Computed properties of CsRb2Mg3H9 (R3m)

CsRb2Mg3H9 was built from CsMgH3 (R-3m) by replacing 66.7% of the Cs by Rb in an ordered pattern.

Our DFT code relaxed the cell in r2SCAN, with our DFT code's soft PAW datasets, plane waves to 500 eV, Gaussian smearing of 0.02 eV. That geometry also served for the hybrid HSE06 (VASP). A copy was also relaxed with PBEsol (our DFT code).

Computing times, on virtual CPUs of a shared Intel Xeon server
Method | k-points | One run
r2SCAN (our DFT code) | 6×6×6 | 2.5 min on 1 CPU
PBEsol (our DFT code) | 6×6×6 | 1.8 min on 1 CPU
HSE06 (VASP) | 3×3×3 | not given
DD-RSH-CAM (VASP) | 3×3×3 | not given
One run is the wall time to compute the 15-atom cell from scratch, at fixed geometry with those k-points, plus any analysis of its bands, orbitals and charges, which differs between methods. One run of DD-RSH-CAM (VASP) leaves out the run for its permittivity.

The crystal is trigonal (R3m). Its primitive cell in POSCAR format:
CsRb2Mg3H9
1.0
-6.0669 0 0
3.0334 -5.2541 0
3.0334 1.7514 7.3647
H Mg Rb Cs
9 3 2 1
Direct
0.4996 0.0012 0.998
0.9968 0.4984 0.998
0.4996 0.4984 0.998
0.9787 0.6996 0.6783
0.0221 0.3006 0.3227
0.9787 0.2791 0.6783
0.0221 0.7215 0.3227
0.3992 0.6996 0.6783
0.6012 0.3006 0.3227
0.0002 0.5001 0.5002
0.757 0.3785 0.1355
0.2421 0.6211 0.8632
0.0003 0.0001 0.0004
0.4293 0.2147 0.644
0.573 0.7865 0.3596

Property | r2SCAN | HSE06 | PBEsol
Band gap (eV) | 3.42 | 3.80 | 2.65
Formation energy (eV/atom) | −0.331 | n/a | −0.274
Volume per atom (Å³) | 15.65 | n/a | 15.22
Mean static permittivity | 7.8 | n/a | 8.5
Bulk modulus (GPa) | n/a | n/a | 26

In r2SCAN the gap is indirect; the valence edge is mainly H s; the conduction edge is mainly Mg s. The hybrid DD-RSH-CAM in the program VASP disagrees on the band gap, giving 5.09 eV.

At 0 K, r2SCAN finds no imaginary vibration at the zone centre.